Relaxed structures: Ba2WAlO6

In Ba2WAlO6, every Al atom was replaced by Ga or In. Each began in the structure of Ba2WAlO6, and the atoms and the lattice relaxed within its symmetry.

Ba2WAlO6 (Fm-3m), relaxed in r2SCAN (VASP):
{"group": "Fm-3m", "cell": {"a": 7.931}, "sites": [["Al", "4a", 0, 0, 0], ["Ba", "8c", 0.25, 0.25, 0.25], ["O", "24e", 0, 0, 0.2477], ["W", "4b", 0, 0, 0.5]]}

Ba2WAlO6 (Fm-3m), relaxed in PBEsol (VASP):
{"group": "Fm-3m", "cell": {"a": 7.893}, "sites": [["Al", "4a", 0, 0, 0], ["Ba", "8c", 0.25, 0.25, 0.25], ["O", "24e", 0, 0, 0.2477], ["W", "4b", 0, 0, 0.5]]}

Ba2WAlO6 (Fm-3m), relaxed in LDA (GPAW):
{"group": "Fm-3m", "cell": {"a": 7.837}, "sites": [["Al", "4a", 0, 0, 0], ["Ba", "8c", 0.25, 0.25, 0.25], ["O", "24e", 0, 0, 0.2485], ["W", "4b", 0, 0, 0.5]]}

Ba2WAlO6 (Fm-3m), relaxed in optPBE-vdW (VASP):
{"group": "Fm-3m", "cell": {"a": 8.0}, "sites": [["Al", "4a", 0, 0, 0], ["Ba", "8c", 0.25, 0.25, 0.25], ["O", "24e", 0, 0, 0.2477], ["W", "4b", 0, 0, 0.5]]}

Ba2WAlO6 (Fm-3m), relaxed in rSCAN (VASP):
{"group": "Fm-3m", "cell": {"a": 7.913}, "sites": [["Al", "4a", 0, 0, 0], ["Ba", "8c", 0.25, 0.25, 0.25], ["O", "24e", 0, 0, 0.2478], ["W", "4b", 0, 0, 0.5]]}

Ba2WGaO6 (Fm-3m), unstable to distortion according to a learned potential, relaxed in r2SCAN (VASP):
{"group": "Fm-3m", "cell": {"a": 8.031}, "sites": [["Ba", "8c", 0.25, 0.25, 0.25], ["Ga", "4a", 0, 0, 0], ["O", "24e", 0, 0, 0.252], ["W", "4b", 0, 0, 0.5]]}

Ba2WGaO6 (Fm-3m), unstable to distortion according to a learned potential, relaxed in PBEsol (VASP):
{"group": "Fm-3m", "cell": {"a": 7.99}, "sites": [["Ba", "8c", 0.25, 0.25, 0.25], ["Ga", "4a", 0, 0, 0], ["O", "24e", 0, 0, 0.2519], ["W", "4b", 0, 0, 0.5]]}

Ba2WGaO6 (Fm-3m), unstable to distortion according to a learned potential, relaxed in LDA (GPAW):
{"group": "Fm-3m", "cell": {"a": 7.94}, "sites": [["Ba", "8c", 0.25, 0.25, 0.25], ["Ga", "4a", 0, 0, 0], ["O", "24e", 0, 0, 0.2532], ["W", "4b", 0, 0, 0.5]]}

Ba2WGaO6 (Fm-3m), unstable to distortion according to a learned potential, relaxed in optPBE-vdW (VASP):
{"group": "Fm-3m", "cell": {"a": 8.11}, "sites": [["Ba", "8c", 0.25, 0.25, 0.25], ["Ga", "4a", 0, 0, 0], ["O", "24e", 0, 0, 0.2524], ["W", "4b", 0, 0, 0.5]]}

Ba2WGaO6 (Fm-3m), unstable to distortion according to a learned potential, relaxed in rSCAN (VASP):
{"group": "Fm-3m", "cell": {"a": 8.015}, "sites": [["Ba", "8c", 0.25, 0.25, 0.25], ["Ga", "4a", 0, 0, 0], ["O", "24e", 0, 0, 0.2521], ["W", "4b", 0, 0, 0.5]]}

Ba2WInO6 (Fm-3m), relaxed in r2SCAN (VASP):
{"group": "Fm-3m", "cell": {"a": 8.276}, "sites": [["Ba", "8c", 0.25, 0.25, 0.25], ["In", "4a", 0, 0, 0], ["O", "24e", 0, 0, 0.261], ["W", "4b", 0, 0, 0.5]]}

Ba2WInO6 (Fm-3m), relaxed in PBEsol (VASP):
{"group": "Fm-3m", "cell": {"a": 8.235}, "sites": [["Ba", "8c", 0.25, 0.25, 0.25], ["In", "4a", 0, 0, 0], ["O", "24e", 0, 0, 0.2608], ["W", "4b", 0, 0, 0.5]]}

Ba2WInO6 (Fm-3m), relaxed in LDA (GPAW):
{"group": "Fm-3m", "cell": {"a": 8.153}, "sites": [["Ba", "8c", 0.25, 0.25, 0.25], ["In", "4a", 0, 0, 0], ["O", "24e", 0, 0, 0.261], ["W", "4b", 0, 0, 0.5]]}

Ba2WInO6 (Fm-3m), relaxed in optPBE-vdW (VASP):
{"group": "Fm-3m", "cell": {"a": 8.353}, "sites": [["Ba", "8c", 0.25, 0.25, 0.25], ["In", "4a", 0, 0, 0], ["O", "24e", 0, 0, 0.2612], ["W", "4b", 0, 0, 0.5]]}

Ba2WInO6 (Fm-3m), relaxed in rSCAN (VASP):
{"group": "Fm-3m", "cell": {"a": 8.259}, "sites": [["Ba", "8c", 0.25, 0.25, 0.25], ["In", "4a", 0, 0, 0], ["O", "24e", 0, 0, 0.2611], ["W", "4b", 0, 0, 0.5]]}

Ba2WInO6 (Fm-3m), held on the lattice of Ba2WAlO6, relaxed in r2SCAN (VASP):
{"group": "Fm-3m", "cell": {"a": 7.931}, "sites": [["Ba", "8c", 0.25, 0.25, 0.25], ["In", "4a", 0, 0, 0], ["O", "24e", 0, 0, 0.2584], ["W", "4b", 0, 0, 0.5]]}

Ba2WInO6 (Fm-3m), held on the lattice of Ba2WAlO6, relaxed in PBEsol (VASP):
{"group": "Fm-3m", "cell": {"a": 7.893}, "sites": [["Ba", "8c", 0.25, 0.25, 0.25], ["In", "4a", 0, 0, 0], ["O", "24e", 0, 0, 0.2582], ["W", "4b", 0, 0, 0.5]]}

Ba2WInO6 (Fm-3m), held on the lattice of Ba2WAlO6, relaxed in LDA (GPAW):
{"group": "Fm-3m", "cell": {"a": 7.837}, "sites": [["Ba", "8c", 0.25, 0.25, 0.25], ["In", "4a", 0, 0, 0], ["O", "24e", 0, 0, 0.2586], ["W", "4b", 0, 0, 0.5]]}

Ba2WInO6 (Fm-3m), held on the lattice of Ba2WAlO6, relaxed in optPBE-vdW (VASP):
{"group": "Fm-3m", "cell": {"a": 8.0}, "sites": [["Ba", "8c", 0.25, 0.25, 0.25], ["In", "4a", 0, 0, 0], ["O", "24e", 0, 0, 0.2584], ["W", "4b", 0, 0, 0.5]]}

Ba2WInO6 (Fm-3m), held on the lattice of Ba2WAlO6, relaxed in rSCAN (VASP):
{"group": "Fm-3m", "cell": {"a": 7.913}, "sites": [["Ba", "8c", 0.25, 0.25, 0.25], ["In", "4a", 0, 0, 0], ["O", "24e", 0, 0, 0.2583], ["W", "4b", 0, 0, 0.5]]}
